Computed properties of PSiF7 (P-1)

This crystal was modelled from SbPbF7 (P-1) by replacing Sb by P, then replacing Pb by Si.

Structure relaxed by r2SCAN+rVV10 in our DFT code. Also run on that structure: G0W0@PBEsol (VASP).

Computing times, on virtual CPUs of a shared AMD EPYC server
Method | k-points | One run
r2SCAN+rVV10 (our DFT code) | 5×3×3 | 62 s on 1 CPU
r2SCAN+rVV10+SOC (our DFT code) | 5×3×3 | 70 s on 2 CPUs
HSE06 (our DFT code) | 3×2×2 | 42 s on 1 CPU
B3LYP (our DFT code) | 3×2×2 | 46 s on 1 CPU
G0W0@PBEsol (VASP) | 4×2×2 | not given
evGW0@PBEsol (VASP) | 2×2×2 | not given
One run is the wall time to compute the 18-atom cell from scratch, at fixed geometry with those k-points, plus any analysis of its bands, orbitals and charges, which differs between methods.

A machine-learned potential finds that this structure, once disturbed, distorts and gains at least 9 meV per atom. The G0W0@PBEsol gap is rough, as its basis and k-mesh aren't fully converged. The formation energy's elemental references include orthorhombic P.

data_PSiF7
_symmetry_space_group_name_H-M 'P-1'
_symmetry_Int_Tables_number 2
_cell_length_a 4.755
_cell_length_b 7.262
_cell_length_c 7.461
_cell_angle_alpha 106.2
_cell_angle_beta 95.94
_cell_angle_gamma 91.96
loop_
_atom_site_label
_atom_site_fract_x
_atom_site_fract_y
_atom_site_fract_z
F1 0.0892 0.0997 0.8477
F2 0.0996 0.2081 0.5225
F3 0.7609 0.6023 0.1091
F4 0.2294 0.5567 0.5569
F5 0.401 0.6997 0.2627
F6 0.554 0.1986 0.0121
F7 0.4474 0.002 0.6944
P1 0.3784 0.2003 0.8287
Si1 0.094 0.3288 0.368

Property | Method and value
Band gap (eV) | r2SCAN+rVV10 gives 4.13, G0W0@PBEsol gives 7.20
Formation energy (eV/atom) | r2SCAN+rVV10 gives −2.615
Volume per atom (Å³) | r2SCAN+rVV10 gives 13.64
Bulk modulus (GPa) | r2SCAN+rVV10 gives 11

In r2SCAN+rVV10 the gap is indirect; the valence edge is mainly Si s, Si p and F p; the conduction edge is mainly Si p. The self-consistent evGW0@PBEsol in the program VASP gives a band gap of 7.62 eV. Local-orbital LDA in the program CP2K disagrees on the volume per atom, giving 12.19 Å³.

At 0 K, rVV10 in our DFT code finds no imaginary vibration at the zone centre.